Relaxed structures: Ca2RhAl3

One point defect at a time was put into Ca2RhAl3: Ca-on-Al antisite; Rh vacancy. The perfect cell has 24 atoms. Its lattice was held, and the atoms relaxed.

A neutral Ca-on-Al antisite in Ca2RhAl3 (R-3m), 24-atom cell, relaxed in r2SCAN:
{"group": "C2/m", "cell": {"a": 10.973, "b": 11.018, "c": 7.775, "beta": 90.33}, "sites": [["Al", "2b", 0, 0.5, 0], ["Al", "4f", 0.25, 0.25, 0.5], ["Al", "8j", 0.1261, 0.3756, 0.7505], ["Al", "8j", 0.1321, 0.1287, 0.7381], ["Ca", "2a", 0, 0, 0], ["Ca", "4i", 0.1197, 0.5, 0.3775], ["Ca", "4i", 0.1247, 0, 0.3817], ["Ca", "8j", 0.1285, 0.2573, 0.1313], ["Rh", "4h", 0, 0.2528, 0.5], ["Rh", "4i", 0.2392, 0.5, 0.0035]]}

A neutral Ca-on-Al antisite in Ca2RhAl3 (R-3m), 24-atom cell, relaxed in PBEsol:
{"group": "C2/m", "cell": {"a": 10.881, "b": 10.978, "c": 7.728, "beta": 90.73}, "sites": [["Al", "2b", 0, 0.5, 0], ["Al", "4f", 0.25, 0.25, 0.5], ["Al", "8j", 0.1263, 0.3754, 0.7503], ["Al", "8j", 0.132, 0.128, 0.7392], ["Ca", "2a", 0, 0, 0], ["Ca", "4i", 0.1197, 0.5, 0.3772], ["Ca", "4i", 0.1243, 0, 0.3817], ["Ca", "8j", 0.1283, 0.2569, 0.1312], ["Rh", "4h", 0, 0.2531, 0.5], ["Rh", "4i", 0.2392, 0.5, 0.0043]]}

A neutral Ca-on-Al antisite in Ca2RhAl3 (R-3m), 24-atom cell, relaxed in r2SCAN+SOC:
{"group": "C2/m", "cell": {"a": 10.971, "b": 11.021, "c": 7.775, "beta": 90.37}, "sites": [["Al", "2b", 0, 0.5, 0], ["Al", "4f", 0.25, 0.25, 0.5], ["Al", "8j", 0.1261, 0.3756, 0.7505], ["Al", "8j", 0.1321, 0.1287, 0.7381], ["Ca", "2a", 0, 0, 0], ["Ca", "4i", 0.1197, 0.5, 0.3774], ["Ca", "4i", 0.1247, 0, 0.3817], ["Ca", "8j", 0.1284, 0.2573, 0.1313], ["Rh", "4h", 0, 0.2527, 0.5], ["Rh", "4i", 0.2391, 0.5, 0.0037]]}

A neutral Rh vacancy in Ca2RhAl3 (R-3m), 24-atom cell, relaxed in r2SCAN:
{"group": "R-3m", "cell": {"a": 11.018, "c": 13.412}, "sites": [["Al", "18g", 0, 0.2531, 0.5], ["Al", "18h", 0.0843, 0.1685, 0.1771], ["Ca", "6c", 0, 0, 0.3768], ["Ca", "18h", 0.0003, 0.5002, 0.3728], ["Rh", "9e", 0, 0.5, 0]]}

A neutral Rh vacancy in Ca2RhAl3 (R-3m), 24-atom cell, relaxed in PBEsol:
{"group": "R-3m", "cell": {"a": 10.978, "c": 13.266}, "sites": [["Al", "18g", 0, 0.2527, 0.5], ["Al", "18h", 0.084, 0.1679, 0.1763], ["Ca", "6c", 0, 0, 0.3765], ["Ca", "18h", 0.0005, 0.5003, 0.3729], ["Rh", "9e", 0, 0.5, 0]]}

A neutral Rh vacancy in Ca2RhAl3 (R-3m), 24-atom cell, relaxed in r2SCAN+SOC:
{"group": "R-3m", "cell": {"a": 11.021, "c": 13.406}, "sites": [["Al", "18g", 0, 0.2531, 0.5], ["Al", "18h", 0.0843, 0.1685, 0.177], ["Ca", "6c", 0, 0, 0.3768], ["Ca", "18h", 0.0003, 0.5002, 0.3728], ["Rh", "9e", 0, 0.5, 0]]}
